Relaxed structures from a DFT study of Ge (Fd-3m) with B on 3.12% of the Ge sites (1.4×10²¹ cm⁻³); periodic array of neutral dopants, at the undoped r2SCAN lattice

They can include metastable forms, forms that only their symmetry keeps from distorting, and reference structures, such as a clean host or a free molecule. Many lattices were held, and may come from another functional.

A doped cell (Ge31B), relaxed in r2SCAN on the undoped crystal's lattice:
{"group": "I-43m", "cell": {"a": 11.353}, "sites": [["B", "2a", 0, 0, 0], ["Ge", "6b", 0, 0, 0.5], ["Ge", "8c", 0.11, 0.11, 0.89], ["Ge", "24g", 0.0012, 0.2455, 0.7545], ["Ge", "24g", 0.1254, 0.373, 0.627]]}
